Relaxed structures: Co2Ge

The outermost plane of Co on both faces of a (100) film of Co2Ge was replaced by Ni, Ir or Pt. The film has 18 atoms in its cell. They relaxed, at the in-plane lattice that an earlier step gave it.

A (100) film of Co2Ge, about 7 Å thick, spin-polarized, relaxed in PBEsol:
18
Lattice="3.7689 0 0 0 7.1287 0 0 0 20.036" pbc="T T F"
Co 0.942 5.056 6.896
Ge 0.942 2.714 7.062
Ge 2.827 6.406 7.183
Co 0.942 0.462 7.561
Co 2.827 4.023 7.891
Co 2.827 1.688 8.409
Co 0.942 5.579 9.15
Co 0.942 3.095 9.462
Ge 0.942 0.777 9.852
Ge 2.827 4.342 10.184
Co 2.827 6.659 10.574
Co 2.827 2.015 10.886
Co 0.942 5.252 11.627
Co 0.942 0.458 12.145
Co 2.827 4.026 12.475
Ge 0.942 2.842 12.853
Ge 2.827 6.278 12.974
Co 2.827 1.492 13.14

A (100) film of Co2Ge, about 7 Å thick, spin-polarized, relaxed in r2SCAN (doubtful):
18
Lattice="3.7689 0 0 0 7.1287 0 0 0 20.036" pbc="T T F"
Ge 0.942 2.71 6.686
Co 0.942 5.114 6.926
Ge 2.827 6.512 6.991
Co 0.942 0.534 7.534
Co 2.827 4.026 7.69
Co 2.827 1.721 8.327
Co 0.942 2.987 9.128
Co 0.942 5.516 9.258
Ge 0.942 0.679 9.93
Ge 2.827 4.243 10.106
Co 2.827 1.952 10.778
Co 2.827 6.552 10.908
Co 0.942 5.285 11.709
Co 0.942 0.461 12.346
Co 2.827 4.099 12.502
Ge 0.942 2.948 13.045
Co 2.827 1.549 13.11
Ge 2.827 6.274 13.35

A (100) film of Co2Ge, about 7 Å thick, with Ni for the outermost Co, spin-polarized, relaxed in PBEsol:
18
Lattice="3.7689 0 0 0 7.1287 0 0 0 19.2454" pbc="T T F"
Ni 0.942 5.094 6.363
Ge 0.942 2.787 6.711
Ge 2.827 6.332 6.94
Co 0.942 0.492 7.171
Co 2.827 4.001 7.542
Co 2.827 1.667 8.033
Co 0.942 5.567 8.707
Co 0.942 3.089 9.108
Ge 0.942 0.77 9.454
Ge 2.827 4.334 9.792
Co 2.827 6.654 10.137
Co 2.827 2.002 10.538
Co 0.942 5.232 11.212
Co 0.942 0.436 11.704
Co 2.827 4.057 12.075
Ge 0.942 2.767 12.305
Ge 2.827 6.351 12.535
Ni 2.827 1.53 12.883

A (100) film of Co2Ge, about 7 Å thick, with Ni for the outermost Co, spin-polarized, relaxed in r2SCAN (doubtful):
18
Lattice="3.7689 0 0 0 7.1287 0 0 0 19.2454" pbc="T T F"
Ni 0.942 5.19 6.262
Ge 0.942 2.859 6.478
Ge 2.827 6.375 6.809
Co 0.942 0.569 7.246
Co 2.827 4.016 7.406
Co 2.827 1.692 7.941
Co 0.942 5.512 8.678
Co 0.942 2.938 8.883
Ge 0.942 0.648 9.57
Ge 2.827 4.212 9.675
Co 2.827 6.503 10.363
Co 2.827 1.948 10.568
Co 0.942 5.257 11.305
Co 0.942 0.452 11.84
Co 2.827 4.133 12
Ge 0.942 2.81 12.436
Ge 2.827 6.423 12.767
Ni 2.827 1.626 12.984

A (100) film of Co2Ge, about 7 Å thick, with Ir for the outermost Co, spin-polarized, relaxed in PBEsol:
18
Lattice="3.7689 0 0 0 7.1287 0 0 0 19.2454" pbc="T T F"
Ir 0.942 5.059 6.268
Ge 2.827 6.555 6.419
Ge 0.942 2.682 6.672
Co 0.942 0.454 7.129
Co 2.827 4.017 7.557
Co 2.827 1.678 8.046
Co 0.942 5.541 8.706
Co 0.942 3.069 9.1
Ge 0.942 0.744 9.416
Ge 2.827 4.309 9.829
Co 2.827 6.633 10.145
Co 2.827 1.976 10.539
Co 0.942 5.243 11.199
Co 0.942 0.452 11.688
Co 2.827 4.019 12.117
Ge 2.827 6.246 12.573
Ge 0.942 2.991 12.827
Ir 2.827 1.494 12.977

A (100) film of Co2Ge, about 7 Å thick, with Ir for the outermost Co, spin-polarized, relaxed in r2SCAN (doubtful):
18
Lattice="3.7689 0 0 0 7.1287 0 0 0 19.2454" pbc="T T F"
Ir 0.942 5.21 6.156
Ge 2.827 6.694 6.201
Ge 0.942 2.813 6.366
Co 0.942 0.624 7.068
Co 2.827 4.063 7.425
Co 2.827 1.672 7.942
Co 0.942 5.365 8.67
Co 0.942 2.839 8.867
Ge 0.942 0.518 9.46
Ge 2.827 4.082 9.786
Co 2.827 6.404 10.378
Co 2.827 1.801 10.575
Co 0.942 5.237 11.303
Co 0.942 0.499 11.82
Co 2.827 4.189 12.177
Ge 2.827 6.377 12.879
Ge 0.942 3.13 13.044
Ir 2.827 1.646 13.09

A (100) film of Co2Ge, about 7 Å thick, with Pt for the outermost Co, spin-polarized, relaxed in PBEsol:
18
Lattice="3.7689 0 0 0 7.1287 0 0 0 19.2454" pbc="T T F"
Pt 0.942 5.054 6.165
Ge 2.827 6.54 6.522
Ge 0.942 2.695 6.738
Co 0.942 0.444 7.161
Co 2.827 3.999 7.558
Co 2.827 1.665 8.075
Co 0.942 5.547 8.692
Co 0.942 3.09 9.132
Ge 0.942 0.764 9.44
Ge 2.827 4.329 9.805
Co 2.827 6.654 10.113
Co 2.827 1.983 10.553
Co 0.942 5.23 11.171
Co 0.942 0.435 11.687
Co 2.827 4.008 12.084
Ge 2.827 6.259 12.507
Ge 0.942 2.976 12.723
Pt 2.827 1.49 13.081

A (100) film of Co2Ge, about 7 Å thick, with Pt for the outermost Co, spin-polarized, relaxed in r2SCAN (doubtful):
18
Lattice="3.7689 0 0 0 7.1287 0 0 0 19.2454" pbc="T T F"
Pt 0.942 5.209 6.067
Ge 2.827 6.729 6.192
Ge 0.942 2.794 6.417
Co 0.942 0.578 7.094
Co 2.827 4.02 7.417
Co 2.827 1.664 7.982
Co 0.942 5.407 8.648
Co 0.942 2.857 8.886
Ge 0.942 0.542 9.481
Ge 2.827 4.106 9.765
Co 2.827 6.421 10.359
Co 2.827 1.843 10.597
Co 0.942 5.228 11.263
Co 0.942 0.456 11.829
Co 2.827 4.142 12.152
Ge 2.827 6.358 12.828
Ge 0.942 3.165 13.053
Pt 2.827 1.645 13.179
